Relaxed structures: FeCo

The outermost plane of Co on both faces of a (110) film of FeCo was replaced by Ti, Mn or Ru. The film has 10 atoms in its cell. They relaxed, at the in-plane lattice that an earlier step gave it.

A (110) film of FeCo, about 10 Å thick, spin-polarized, relaxed in PBEsol (VASP):
10
Lattice="2.8108 0 0 0 3.975 0 0 0 20.9176" pbc="T T F"
Fe 1.405 0 6.492
Co 0 1.988 6.626
Co 0 0 8.48
Fe 1.405 1.988 8.478
Fe 1.405 0 10.459
Co 0 1.988 10.459
Co 0 0 12.438
Fe 1.405 1.988 12.44
Co 0 1.988 14.292
Fe 1.405 0 14.425

A (110) film of FeCo, about 10 Å thick, with Ti for the outermost Co, spin-polarized, relaxed in PBEsol (VASP) (doubtful):
10
Lattice="2.8108 0 0 0 3.975 0 0 0 21.0082" pbc="T T F"
Ti 0 1.988 6.319
Fe 1.405 0 6.665
Fe 1.405 1.988 8.499
Co 0 0 8.558
Fe 1.405 0 10.504
Co 0 1.988 10.504
Co 0 0 12.45
Fe 1.405 1.988 12.509
Fe 1.405 0 14.343
Ti 0 1.988 14.689

A (110) film of FeCo, about 10 Å thick, with Mn for the outermost Co, spin-polarized, relaxed in PBEsol (VASP):
10
Lattice="2.8108 0 0 0 3.975 0 0 0 21.0082" pbc="T T F"
Mn 0 1.988 6.465
Fe 1.405 0 6.611
Co 0 0 8.532
Fe 1.405 1.988 8.524
Fe 1.405 0 10.504
Co 0 1.988 10.504
Co 0 0 12.477
Fe 1.405 1.988 12.484
Fe 1.405 0 14.397
Mn 0 1.988 14.543

A (110) film of FeCo, about 10 Å thick, with Ru for the outermost Co, spin-polarized, relaxed in PBEsol (VASP):
10
Lattice="2.8108 0 0 0 3.975 0 0 0 21.0082" pbc="T T F"
Fe 1.405 0 6.378
Ru 0 1.988 6.571
Co 0 0 8.499
Fe 1.405 1.988 8.559
Fe 1.405 0 10.504
Co 0 1.988 10.504
Fe 1.405 1.988 12.449
Co 0 0 12.51
Ru 0 1.988 14.437
Fe 1.405 0 14.63
